Crystal record: Na2La2SSe3 (P3m1)

Na2La2SSe3 was modelled from Cs2La2SSe3 (P3m1) by replacing Cs by Na.

We optimised the atoms and lattice with plane-wave r2SCAN in our DFT code, keeping the symmetry. We then ran G0W0@r2SCAN (VASP) on the result. For comparison we relaxed it with PBEsol (our DFT code).

Computing times, on virtual CPUs of a shared AMD EPYC server
Method | k-points | One run
r2SCAN (our DFT code) | 7×7×2 | 50 s on 1 CPU
PBEsol (our DFT code) | 7×7×2 | 19 s on 1 CPU
OFR2 (VASP) | 7×7×2 | not given
DD-r2SCANH (our DFT code) | 4×4×1 | 72 s on 1 CPU
HSE06 (VASP) | 4×4×1 | not given
G0W0@r2SCAN (VASP) | 5×5×1 | not given
evGW0@r2SCAN (VASP) | 4×4×1 | not given
One run is the wall time to compute the 8-atom cell from scratch, at fixed geometry with those k-points, plus any analysis of its bands, orbitals and charges, which differs between methods. One run of DD-r2SCANH (our DFT code) leaves out the run for its permittivity. Semilocal runs correct the energies, forces and stresses of HSE06 (VASP) for a coarse k-mesh, and a single run's time leaves them out.

The G0W0@r2SCAN k-mesh misses a band edge, which was reached by a step of 0.09 eV along the r2SCAN bands. The formation energy's elemental references include the S8 molecule.

{"space_group": "P3m1 (No. 156)", "abc_angstrom": [4.308, 4.308, 14.202], "angles": [90, 90, 120], "sites": [["S", "1b", 0.3333, 0.6667, 0.1313], ["Se", "1a", 0, 0, 0.3575], ["Se", "1a", 0, 0, 0.6274], ["Se", "1b", 0.3333, 0.6667, 0.8652], ["Na", "1a", 0, 0, 0.9987], ["Na", "1b", 0.3333, 0.6667, 0.4909], ["La", "1c", 0.6667, 0.3333, 0.2378], ["La", "1c", 0.6667, 0.3333, 0.7458]]}

Band gap (eV): r2SCAN gives 2.40, G0W0@r2SCAN gives 3.19, PBEsol gives 1.91
Formation energy (eV/atom): r2SCAN gives −2.022, PBEsol gives −1.731
Volume per atom (Å³): r2SCAN gives 28.53, PBEsol gives 27.54
Bulk modulus (GPa): PBEsol gives 37

In r2SCAN the gap is indirect; the valence edge is mainly Se p; the conduction edge is mainly La d. The self-consistent evGW0@r2SCAN in the program VASP gives a band gap of 3.32 eV. PBEsol+D3 in the program GPAW has no result, as it didn't converge within the allowed steps. MS2 in the program GPAW has no result, as it didn't converge within the allowed steps.

At 0 K, r2SCAN finds a vibration that is very soft or unstable.